Computed properties of MnRh2SO8 (P2/m)

This crystal was derived from MnRh2TeO8 (P2/m) by replacing Te by S.

VASP relaxed the cell in r2SCAN, with PBE PAW potentials (O, S, Mn_pv, Rh_pv), a 520 eV cutoff, Gaussian smearing of 0.1 eV. That geometry also served for OFR2 (VASP). A copy was also relaxed with PBEsol (VASP) and the machine-learned potential MACE-MPA-0.

Computing times, on virtual CPUs of a shared Intel Xeon server
Method | k-points | One run
r2SCAN (VASP) | 7×5×7 | not given
PBEsol (VASP) | 7×5×7 | not given
OFR2 (VASP) | 7×5×7 | not given
HSE06 (VASP) | 4×3×4 | not given
MACE-MPA-0 | n/a | under 1 s on 1 CPU
PBEsol+DMFT (w2dynamics) | 8×8×6 | 27 min on 8 CPUs
One run is the wall time to compute the 12-atom cell from scratch, at fixed geometry with those k-points, plus any analysis of its bands, orbitals and charges, which differs between methods. DMFT's k-points and times are for primitive cells, which can have fewer atoms, and one run covers its bands and all the iterations of its loop.

r2SCAN tends to overstate a metal's moments. r2SCAN often misses the gap of magnetic compounds like this one. The formation energy's elemental references include antiferromagnetic fcc Mn and the S8 molecule. OFR2 is an orbital-free form of r2SCAN, made for metals, which takes the density's Laplacian in place of the kinetic energy density. The density of states is a broadened average over interpolated bands, and can be 20% or more from the value at the Fermi level itself. The spins were started parallel, and another order may lie lower.

The crystal is monoclinic (P2/m). Its primitive cell in fractional coordinates:
a, b, c = 4.317, 5.819, 4.497 Å; α, β, γ = 90°, 90.82°, 90°
O 0.2653 0 0.3238
O 0.7347 0 0.6762
O 0.232 0.5 0.3038
O 0.768 0.5 0.6962
O 0.2079 0.2781 0.8513
O 0.7921 0.7219 0.1487
O 0.7921 0.2781 0.1487
O 0.2079 0.7219 0.8513
Mn 0 0 0
Rh 0.5 0.2557 0.5
Rh 0.5 0.7443 0.5
S 0 0.5 0

At 0 K, MACE-MPA-0 finds no imaginary vibration in a supercell of 48 atoms.

Formation energy (eV/atom): r2SCAN gives −1.060
Spin moment per atom (μB): r2SCAN gives 0.25, PBEsol gives 0.10, OFR2 gives 0.25
Volume per atom (Å³): r2SCAN gives 9.41, MACE-MPA-0 gives 10.33
Bulk modulus (GPa): MACE-MPA-0 gives 148
Density of states within 0.4 eV of E_F (states/eV per atom): r2SCAN gives 0.31, PBEsol gives 0.35, OFR2 gives 0.36

It has no band gap in r2SCAN, and the states at the Fermi level are mainly Rh d and O p. Dynamical mean-field theory (PBEsol+DMFT in w2dynamics; U = 6.8 eV and J = 0.76 eV on Mn d; U = 4.5 eV and J = 0.67 eV on Rh d; a static U of 8 eV on O p and 3 eV on S p) describes the paramagnet at 600 K. Such results depend on U and J, and a gap is typically 0.6 eV off. The paramagnet is an insulator, whose states are 68% Mn and Rh d just below the gap and 67% just above. It has a gap of about 0.9 eV and unscreened d moments of up to 3.0 μB.